Relaxed structures: GaAlP2

In strained GaAlP2, one P atom in 16 (next to 3 Al and 1 Ga) was replaced by S, Ge or As. All runs used one cell of 32 atoms, in which the atoms and the lattice normal to the strained plane relaxed.

GaAlP2 (R3m), under -2.4% of biaxial strain in the (0001) plane ({111} on the underlying cubic axes), relaxed in PBEsol (VASP):
{"group": "R3m", "cell": {"a": 3.765, "c": 38.257}, "sites": [["Al", "3a", 0, 0, 0.0007], ["Al", "3a", 0, 0, 0.2502], ["Ga", "3a", 0, 0, 0.5002], ["Ga", "3a", 0, 0, 0.7507], ["P", "3a", 0, 0, 0.0625], ["P", "3a", 0, 0, 0.312], ["P", "3a", 0, 0, 0.5616], ["P", "3a", 0, 0, 0.8121]]}

S substituting for P (next to 3 Al and 1 Ga) in GaAlP2 (R3m), under -2.4% of biaxial strain in the (0001) plane ({111} on the underlying cubic axes), 1 in 16, relaxed in PBEsol (VASP):
{"group": "R3m", "cell": {"a": 7.529, "c": 38.311}, "sites": [["Al", "3a", 0, 0, 0.2491], ["Al", "3a", 0, 0, 0.4998], ["Al", "9b", 0.0068, 0.5034, 0.2488], ["Al", "9b", 0.1671, 0.3343, 0.8324], ["Ga", "3a", 0, 0, 0.0032], ["Ga", "3a", 0, 0, 0.7495], ["Ga", "9b", 0.1669, 0.3338, 0.0829], ["Ga", "9b", 0.1676, 0.3352, 0.333], ["P", "3a", 0, 0, 0.1878], ["P", "3a", 0, 0, 0.438], ["P", "3a", 0, 0, 0.6881], ["P", "9b", 0.0016, 0.5008, 0.9385], ["P", "9b", 0.1667, 0.3334, 0.7708], ["P", "9b", 0.1676, 0.3352, 0.5212], ["P", "9b", 0.1683, 0.3367, 0.0213], ["S", "3a", 0, 0, 0.9379]]}

Ge substituting for P (next to 3 Al and 1 Ga) in GaAlP2 (R3m), under -2.4% of biaxial strain in the (0001) plane ({111} on the underlying cubic axes), 1 in 16, spin-polarized, relaxed in PBEsol (VASP):
{"group": "R3m", "cell": {"a": 7.529, "c": 38.599}, "sites": [["Al", "3a", 0, 0, 0.2497], ["Al", "3a", 0, 0, 0.4981], ["Al", "9b", 0.0072, 0.5036, 0.2482], ["Al", "9b", 0.167, 0.3341, 0.8323], ["Ga", "3a", 0, 0, 0.0012], ["Ga", "3a", 0, 0, 0.7494], ["Ga", "9b", 0.0002, 0.5001, 0.0002], ["Ga", "9b", 0.1672, 0.3345, 0.0828], ["Ge", "3a", 0, 0, 0.9398], ["P", "3a", 0, 0, 0.1882], ["P", "3a", 0, 0, 0.4375], ["P", "3a", 0, 0, 0.6883], ["P", "9b", 0.0005, 0.5003, 0.9389], ["P", "9b", 0.0022, 0.5011, 0.1871], ["P", "9b", 0.1669, 0.3337, 0.771], ["P", "9b", 0.1672, 0.3344, 0.0222]]}

As substituting for P (next to 3 Al and 1 Ga) in GaAlP2 (R3m), under -2.4% of biaxial strain in the (0001) plane ({111} on the underlying cubic axes), 1 in 16, relaxed in PBEsol (VASP):
{"group": "R3m", "cell": {"a": 7.529, "c": 38.399}, "sites": [["Al", "3a", 0, 0, 0.2497], ["Al", "3a", 0, 0, 0.4988], ["Al", "9b", 0.007, 0.5035, 0.2492], ["Al", "9b", 0.1668, 0.3336, 0.8325], ["As", "3a", 0, 0, 0.9385], ["Ga", "3a", 0, 0, 0.0015], ["Ga", "3a", 0, 0, 0.7493], ["Ga", "9b", 0.1669, 0.3338, 0.3332], ["Ga", "9b", 0.167, 0.3339, 0.0827], ["P", "3a", 0, 0, 0.188], ["P", "3a", 0, 0, 0.4375], ["P", "3a", 0, 0, 0.6881], ["P", "9b", 0.0005, 0.5003, 0.9385], ["P", "9b", 0.001, 0.5005, 0.1876], ["P", "9b", 0.1667, 0.3334, 0.7709], ["P", "9b", 0.1675, 0.3349, 0.0216]]}
